Relaxed structures: HfFe4Al

In HfFe4Al, one Hf atom in 4 was replaced by V, Zr or W. All runs used one cell of 24 atoms, in which the atoms and the lattice relaxed.

HfFe4Al (F-43m), spin-polarized, relaxed in r2SCAN:
{"group": "F-43m", "cell": {"a": 6.843}, "sites": [["Al", "4d", 0.25, 0.25, 0.75], ["Fe", "16e", 0.1244, 0.1244, 0.3756], ["Hf", "4a", 0, 0, 0]]}

HfFe4Al (F-43m), spin-polarized, relaxed in r2SCAN+rVV10:
{"group": "F-43m", "cell": {"a": 6.819}, "sites": [["Al", "4d", 0.25, 0.25, 0.75], ["Fe", "16e", 0.1244, 0.1244, 0.3756], ["Hf", "4a", 0, 0, 0]]}

V substituting for Hf in HfFe4Al (F-43m), 1 in 4, spin-polarized, relaxed in r2SCAN (doubtful):
{"group": "P-43m", "cell": {"a": 6.815}, "sites": [["Al", "4e", 0.2465, 0.2465, 0.7535], ["Fe", "4e", 0.3753, 0.3753, 0.3753], ["Fe", "12i", 0.1228, 0.1228, 0.3736], ["Hf", "3c", 0, 0.5, 0.5], ["V", "1a", 0, 0, 0]]}

V substituting for Hf in HfFe4Al (F-43m), 1 in 4, spin-polarized, relaxed in PBEsol (doubtful):
{"group": "P-43m", "cell": {"a": 6.681}, "sites": [["Al", "4e", 0.2444, 0.2444, 0.7556], ["Fe", "4e", 0.3751, 0.3751, 0.3751], ["Fe", "12i", 0.1222, 0.1222, 0.3716], ["Hf", "3c", 0, 0.5, 0.5], ["V", "1a", 0, 0, 0]]}

V substituting for Hf in HfFe4Al (F-43m), 1 in 4, spin-polarized, relaxed in r2SCAN+rVV10 (doubtful):
{"group": "P-43m", "cell": {"a": 6.793}, "sites": [["Al", "4e", 0.2464, 0.2464, 0.7536], ["Fe", "4e", 0.3753, 0.3753, 0.3753], ["Fe", "12i", 0.1227, 0.1227, 0.3734], ["Hf", "3c", 0, 0.5, 0.5], ["V", "1a", 0, 0, 0]]}

Zr substituting for Hf in HfFe4Al (F-43m), 1 in 4, spin-polarized, relaxed in r2SCAN:
{"group": "P-43m", "cell": {"a": 6.854}, "sites": [["Al", "4e", 0.2511, 0.2511, 0.7489], ["Fe", "4e", 0.3755, 0.3755, 0.3755], ["Fe", "12i", 0.125, 0.125, 0.3768], ["Hf", "3c", 0, 0.5, 0.5], ["Zr", "1a", 0, 0, 0]]}

Zr substituting for Hf in HfFe4Al (F-43m), 1 in 4, spin-polarized, relaxed in PBEsol:
{"group": "P-43m", "cell": {"a": 6.728}, "sites": [["Al", "4e", 0.2508, 0.2508, 0.7492], ["Fe", "4e", 0.376, 0.376, 0.376], ["Fe", "12i", 0.1246, 0.1246, 0.3768], ["Hf", "3c", 0, 0.5, 0.5], ["Zr", "1a", 0, 0, 0]]}

Zr substituting for Hf in HfFe4Al (F-43m), 1 in 4, spin-polarized, relaxed in r2SCAN+rVV10:
{"group": "P-43m", "cell": {"a": 6.83}, "sites": [["Al", "4e", 0.2511, 0.2511, 0.7489], ["Fe", "4e", 0.3756, 0.3756, 0.3756], ["Fe", "12i", 0.1249, 0.1249, 0.3769], ["Hf", "3c", 0, 0.5, 0.5], ["Zr", "1a", 0, 0, 0]]}

W substituting for Hf in HfFe4Al (F-43m), 1 in 4, spin-polarized, relaxed in r2SCAN:
{"group": "P-43m", "cell": {"a": 6.801}, "sites": [["Al", "4e", 0.2465, 0.2465, 0.7535], ["Fe", "4e", 0.3752, 0.3752, 0.3752], ["Fe", "12i", 0.1225, 0.1225, 0.3724], ["Hf", "3c", 0, 0.5, 0.5], ["W", "1a", 0, 0, 0]]}

W substituting for Hf in HfFe4Al (F-43m), 1 in 4, spin-polarized, relaxed in PBEsol:
{"group": "P-43m", "cell": {"a": 6.69}, "sites": [["Al", "4e", 0.2466, 0.2466, 0.7534], ["Fe", "4e", 0.3751, 0.3751, 0.3751], ["Fe", "12i", 0.1222, 0.1222, 0.3714], ["Hf", "3c", 0, 0.5, 0.5], ["W", "1a", 0, 0, 0]]}

W substituting for Hf in HfFe4Al (F-43m), 1 in 4, spin-polarized, relaxed in r2SCAN+rVV10:
{"group": "P-43m", "cell": {"a": 6.781}, "sites": [["Al", "4e", 0.2466, 0.2466, 0.7534], ["Fe", "4e", 0.3752, 0.3752, 0.3752], ["Fe", "12i", 0.1226, 0.1226, 0.3724], ["Hf", "3c", 0, 0.5, 0.5], ["W", "1a", 0, 0, 0]]}
